Relaxed structures: GaAl3N2P2

Biaxial strain was applied to GaAl3N2P2 in the (0001) plane. Positive strain is tensile. Indices refer to the conventional cell of the ordered crystal (P3m1). The atoms and the rest of the lattice relaxed, so that the only stress is the imposed one.

GaAl3N2P2 (P3m1), relaxed in WC (GPAW):
{"group": "P3m1", "cell": {"a": 3.502, "c": 11.593}, "sites": [["Al", "1a", 0, 0, 0.2525], ["Al", "1c", "2/3", "1/3", 0.5425], ["Al", "1c", "2/3", "1/3", 0.9618], ["Ga", "1a", 0, 0, 0.7528], ["N", "1a", 0, 0, 0.9228], ["N", "1c", "2/3", "1/3", 0.7067], ["P", "1a", 0, 0, 0.4551], ["P", "1c", "2/3", "1/3", 0.1658]]}

GaAl3N2P2 (P3m1), relaxed in vdW-DF2 (VASP):
{"group": "P3m1", "cell": {"a": 3.59, "c": 11.77}, "sites": [["Al", "1a", 0, 0, 0.2518], ["Al", "1c", "2/3", "1/3", 0.538], ["Al", "1c", "2/3", "1/3", 0.9669], ["Ga", "1a", 0, 0, 0.7534], ["N", "1a", 0, 0, 0.9239], ["N", "1c", "2/3", "1/3", 0.7015], ["P", "1a", 0, 0, 0.4546], ["P", "1c", "2/3", "1/3", 0.17]]}

GaAl3N2P2 (P3m1), relaxed in HSE06 (our DFT code):
{"group": "P3m1", "cell": {"a": 3.5, "c": 11.521}, "sites": [["Al", "1a", 0, 0, 0.2517], ["Al", "1c", "2/3", "1/3", 0.5426], ["Al", "1c", "2/3", "1/3", 0.962], ["Ga", "1a", 0, 0, 0.7533], ["N", "1a", 0, 0, 0.9209], ["N", "1c", "2/3", "1/3", 0.7071], ["P", "1a", 0, 0, 0.4561], ["P", "1c", "2/3", "1/3", 0.1664]]}

GaAl3N2P2 (P3m1), relaxed in LDA (CP2K):
{"group": "P3m1", "cell": {"a": 3.467, "c": 11.475}, "sites": [["Al", "1a", 0, 0, 0.2526], ["Al", "1c", "2/3", "1/3", 0.5428], ["Al", "1c", "2/3", "1/3", 0.9618], ["Ga", "1a", 0, 0, 0.7528], ["N", "1a", 0, 0, 0.9215], ["N", "1c", "2/3", "1/3", 0.7069], ["P", "1a", 0, 0, 0.4555], ["P", "1c", "2/3", "1/3", 0.1662]]}

GaAl3N2P2 (P3m1), +1.5% biaxial strain in the (0001) plane, relaxed in r2SCAN (our DFT code):
{"group": "P3m1", "cell": {"a": 3.555, "c": 11.438}, "sites": [["Al", "1a", 0, 0, 0.2509], ["Al", "1c", "2/3", "1/3", 0.5423], ["Al", "1c", "2/3", "1/3", 0.9604], ["Ga", "1a", 0, 0, 0.7527], ["N", "1a", 0, 0, 0.9214], ["N", "1c", "2/3", "1/3", 0.708], ["P", "1a", 0, 0, 0.4571], ["P", "1c", "2/3", "1/3", 0.1673]]}

GaAl3N2P2 (P3m1), +1.5% biaxial strain in the (0001) plane, relaxed in PBEsol (our DFT code):
{"group": "P3m1", "cell": {"a": 3.546, "c": 11.446}, "sites": [["Al", "1a", 0, 0, 0.2512], ["Al", "1c", "2/3", "1/3", 0.5432], ["Al", "1c", "2/3", "1/3", 0.9591], ["Ga", "1a", 0, 0, 0.7526], ["N", "1a", 0, 0, 0.9215], ["N", "1c", "2/3", "1/3", 0.7093], ["P", "1a", 0, 0, 0.457], ["P", "1c", "2/3", "1/3", 0.1661]]}

GaAl3N2P2 (P3m1), +1.5% biaxial strain in the (0001) plane, relaxed in WC (GPAW):
{"group": "P3m1", "cell": {"a": 3.554, "c": 11.483}, "sites": [["Al", "1a", 0, 0, 0.2512], ["Al", "1c", "2/3", "1/3", 0.542], ["Al", "1c", "2/3", "1/3", 0.9604], ["Ga", "1a", 0, 0, 0.752], ["N", "1a", 0, 0, 0.9232], ["N", "1c", "2/3", "1/3", 0.7079], ["P", "1a", 0, 0, 0.4565], ["P", "1c", "2/3", "1/3", 0.1668]]}

GaAl3N2P2 (P3m1), +1.5% biaxial strain in the (0001) plane, relaxed in vdW-DF2 (VASP):
{"group": "P3m1", "cell": {"a": 3.644, "c": 11.694}, "sites": [["Al", "1a", 0, 0, 0.2508], ["Al", "1c", "2/3", "1/3", 0.5373], ["Al", "1c", "2/3", "1/3", 0.9663], ["Ga", "1a", 0, 0, 0.753], ["N", "1a", 0, 0, 0.9241], ["N", "1c", "2/3", "1/3", 0.7019], ["P", "1a", 0, 0, 0.4555], ["P", "1c", "2/3", "1/3", 0.171]]}

GaAl3N2P2 (P3m1), +1.5% biaxial strain in the (0001) plane, relaxed in HSE06 (our DFT code):
{"group": "P3m1", "cell": {"a": 3.552, "c": 11.417}, "sites": [["Al", "1a", 0, 0, 0.2504], ["Al", "1c", "2/3", "1/3", 0.542], ["Al", "1c", "2/3", "1/3", 0.9608], ["Ga", "1a", 0, 0, 0.7527], ["N", "1a", 0, 0, 0.9212], ["N", "1c", "2/3", "1/3", 0.7081], ["P", "1a", 0, 0, 0.4573], ["P", "1c", "2/3", "1/3", 0.1674]]}

GaAl3N2P2 (P3m1), +3% biaxial strain in the (0001) plane, relaxed in r2SCAN (our DFT code):
{"group": "P3m1", "cell": {"a": 3.608, "c": 11.327}, "sites": [["Al", "1a", 0, 0, 0.2495], ["Al", "1c", "2/3", "1/3", 0.542], ["Al", "1c", "2/3", "1/3", 0.9586], ["Ga", "1a", 0, 0, 0.7521], ["N", "1a", 0, 0, 0.9217], ["N", "1c", "2/3", "1/3", 0.7094], ["P", "1a", 0, 0, 0.4585], ["P", "1c", "2/3", "1/3", 0.1681]]}

GaAl3N2P2 (P3m1), +3% biaxial strain in the (0001) plane, relaxed in PBEsol (our DFT code):
{"group": "P3m1", "cell": {"a": 3.598, "c": 11.32}, "sites": [["Al", "1a", 0, 0, 0.2495], ["Al", "1c", "2/3", "1/3", 0.5428], ["Al", "1c", "2/3", "1/3", 0.9573], ["Ga", "1a", 0, 0, 0.7519], ["N", "1a", 0, 0, 0.9218], ["N", "1c", "2/3", "1/3", 0.711], ["P", "1a", 0, 0, 0.4585], ["P", "1c", "2/3", "1/3", 0.1671]]}

GaAl3N2P2 (P3m1), +3% biaxial strain in the (0001) plane, relaxed in WC (GPAW):
{"group": "P3m1", "cell": {"a": 3.607, "c": 11.356}, "sites": [["Al", "1a", 0, 0, 0.2496], ["Al", "1c", "2/3", "1/3", 0.5416], ["Al", "1c", "2/3", "1/3", 0.9587], ["Ga", "1a", 0, 0, 0.7513], ["N", "1a", 0, 0, 0.9235], ["N", "1c", "2/3", "1/3", 0.7094], ["P", "1a", 0, 0, 0.458], ["P", "1c", "2/3", "1/3", 0.1679]]}

GaAl3N2P2 (P3m1), +3% biaxial strain in the (0001) plane, relaxed in vdW-DF2 (VASP):
{"group": "P3m1", "cell": {"a": 3.698, "c": 11.616}, "sites": [["Al", "1a", 0, 0, 0.2498], ["Al", "1c", "2/3", "1/3", 0.5368], ["Al", "1c", "2/3", "1/3", 0.9656], ["Ga", "1a", 0, 0, 0.7527], ["N", "1a", 0, 0, 0.9244], ["N", "1c", "2/3", "1/3", 0.7025], ["P", "1a", 0, 0, 0.4563], ["P", "1c", "2/3", "1/3", 0.1719]]}

GaAl3N2P2 (P3m1), +3% biaxial strain in the (0001) plane, relaxed in HSE06 (our DFT code):
{"group": "P3m1", "cell": {"a": 3.604, "c": 11.307}, "sites": [["Al", "1a", 0, 0, 0.2491], ["Al", "1c", "2/3", "1/3", 0.5418], ["Al", "1c", "2/3", "1/3", 0.9589], ["Ga", "1a", 0, 0, 0.7521], ["N", "1a", 0, 0, 0.9215], ["N", "1c", "2/3", "1/3", 0.7095], ["P", "1a", 0, 0, 0.4588], ["P", "1c", "2/3", "1/3", 0.1683]]}

GaAl3N2P2 (P3m1), +4.5% biaxial strain in the (0001) plane, relaxed in r2SCAN (our DFT code):
{"group": "P3m1", "cell": {"a": 3.661, "c": 11.191}, "sites": [["Al", "1a", 0, 0, 0.2477], ["Al", "1c", "2/3", "1/3", 0.542], ["Al", "1c", "2/3", "1/3", 0.9562], ["Ga", "1a", 0, 0, 0.7514], ["N", "1a", 0, 0, 0.922], ["N", "1c", "2/3", "1/3", 0.7116], ["P", "1a", 0, 0, 0.4603], ["P", "1c", "2/3", "1/3", 0.1688]]}

GaAl3N2P2 (P3m1), +4.5% biaxial strain in the (0001) plane, relaxed in PBEsol (our DFT code):
{"group": "P3m1", "cell": {"a": 3.651, "c": 11.167}, "sites": [["Al", "1a", 0, 0, 0.2476], ["Al", "1c", "2/3", "1/3", 0.5432], ["Al", "1c", "2/3", "1/3", 0.954], ["Ga", "1a", 0, 0, 0.751], ["N", "1a", 0, 0, 0.9222], ["N", "1c", "2/3", "1/3", 0.7138], ["P", "1a", 0, 0, 0.4605], ["P", "1c", "2/3", "1/3", 0.1676]]}

GaAl3N2P2 (P3m1), +4.5% biaxial strain in the (0001) plane, relaxed in WC (GPAW):
{"group": "P3m1", "cell": {"a": 3.659, "c": 11.212}, "sites": [["Al", "1a", 0, 0, 0.2478], ["Al", "1c", "2/3", "1/3", 0.5418], ["Al", "1c", "2/3", "1/3", 0.9558], ["Ga", "1a", 0, 0, 0.7503], ["N", "1a", 0, 0, 0.9239], ["N", "1c", "2/3", "1/3", 0.712], ["P", "1a", 0, 0, 0.4599], ["P", "1c", "2/3", "1/3", 0.1685]]}

GaAl3N2P2 (P3m1), +4.5% biaxial strain in the (0001) plane, relaxed in vdW-DF2 (VASP):
{"group": "P3m1", "cell": {"a": 3.752, "c": 11.538}, "sites": [["Al", "1a", 0, 0, 0.2488], ["Al", "1c", "2/3", "1/3", 0.5364], ["Al", "1c", "2/3", "1/3", 0.9647], ["Ga", "1a", 0, 0, 0.7524], ["N", "1a", 0, 0, 0.9246], ["N", "1c", "2/3", "1/3", 0.7032], ["P", "1a", 0, 0, 0.4572], ["P", "1c", "2/3", "1/3", 0.1728]]}

GaAl3N2P2 (P3m1), +4.5% biaxial strain in the (0001) plane, relaxed in HSE06 (our DFT code):
{"group": "P3m1", "cell": {"a": 3.657, "c": 11.182}, "sites": [["Al", "1a", 0, 0, 0.2475], ["Al", "1c", "2/3", "1/3", 0.5422], ["Al", "1c", "2/3", "1/3", 0.9562], ["Ga", "1a", 0, 0, 0.7514], ["N", "1a", 0, 0, 0.9218], ["N", "1c", "2/3", "1/3", 0.7116], ["P", "1a", 0, 0, 0.4604], ["P", "1c", "2/3", "1/3", 0.1688]]}

GaAl3N2P2 (P3m1), +4.5% biaxial strain in the (0001) plane, relaxed in LDA (CP2K):
{"group": "P3m1", "cell": {"a": 3.623, "c": 11.122}, "sites": [["Al", "1a", 0, 0, 0.2481], ["Al", "1c", "2/3", "1/3", 0.5421], ["Al", "1c", "2/3", "1/3", 0.9561], ["Ga", "1a", 0, 0, 0.7508], ["N", "1a", 0, 0, 0.9223], ["N", "1c", "2/3", "1/3", 0.7119], ["P", "1a", 0, 0, 0.46], ["P", "1c", "2/3", "1/3", 0.1687]]}

GaAl3N2P2 (P3m1), +4.5% biaxial strain in the (0001) plane, other dimensions held, relaxed in r2SCAN (our DFT code):
{"group": "P3m1", "cell": {"a": 3.661, "c": 11.539}, "sites": [["Al", "1a", 0, 0, 0.2497], ["Al", "1c", "2/3", "1/3", 0.5415], ["Al", "1c", "2/3", "1/3", 0.9601], ["Ga", "1a", 0, 0, 0.7527], ["N", "1a", 0, 0, 0.9207], ["N", "1c", "2/3", "1/3", 0.7074], ["P", "1a", 0, 0, 0.4587], ["P", "1c", "2/3", "1/3", 0.1691]]}

GaAl3N2P2 (P3m1), +4.5% biaxial strain in the (0001) plane, other dimensions held, relaxed in PBEsol (our DFT code):
{"group": "P3m1", "cell": {"a": 3.651, "c": 11.556}, "sites": [["Al", "1a", 0, 0, 0.2499], ["Al", "1c", "2/3", "1/3", 0.5422], ["Al", "1c", "2/3", "1/3", 0.9591], ["Ga", "1a", 0, 0, 0.7526], ["N", "1a", 0, 0, 0.9208], ["N", "1c", "2/3", "1/3", 0.7086], ["P", "1a", 0, 0, 0.4586], ["P", "1c", "2/3", "1/3", 0.1682]]}

GaAl3N2P2 (P3m1), +4.5% biaxial strain in the (0001) plane, other dimensions held, relaxed in WC (GPAW):
{"group": "P3m1", "cell": {"a": 3.659, "c": 11.592}, "sites": [["Al", "1a", 0, 0, 0.25], ["Al", "1c", "2/3", "1/3", 0.5411], ["Al", "1c", "2/3", "1/3", 0.9603], ["Ga", "1a", 0, 0, 0.7519], ["N", "1a", 0, 0, 0.9223], ["N", "1c", "2/3", "1/3", 0.7073], ["P", "1a", 0, 0, 0.4582], ["P", "1c", "2/3", "1/3", 0.1689]]}

GaAl3N2P2 (P3m1), +4.5% biaxial strain in the (0001) plane, other dimensions held, relaxed in vdW-DF2 (VASP):
{"group": "P3m1", "cell": {"a": 3.752, "c": 11.77}, "sites": [["Al", "1a", 0, 0, 0.2499], ["Al", "1c", "2/3", "1/3", 0.5363], ["Al", "1c", "2/3", "1/3", 0.9665], ["Ga", "1a", 0, 0, 0.753], ["N", "1a", 0, 0, 0.9238], ["N", "1c", "2/3", "1/3", 0.701], ["P", "1a", 0, 0, 0.4566], ["P", "1c", "2/3", "1/3", 0.1729]]}

GaAl3N2P2 (P3m1), +4.5% biaxial strain in the (0001) plane, other dimensions held, relaxed in HSE06 (our DFT code):
{"group": "P3m1", "cell": {"a": 3.657, "c": 11.52}, "sites": [["Al", "1a", 0, 0, 0.2495], ["Al", "1c", "2/3", "1/3", 0.5412], ["Al", "1c", "2/3", "1/3", 0.9604], ["Ga", "1a", 0, 0, 0.7526], ["N", "1a", 0, 0, 0.9205], ["N", "1c", "2/3", "1/3", 0.7075], ["P", "1a", 0, 0, 0.459], ["P", "1c", "2/3", "1/3", 0.1692]]}
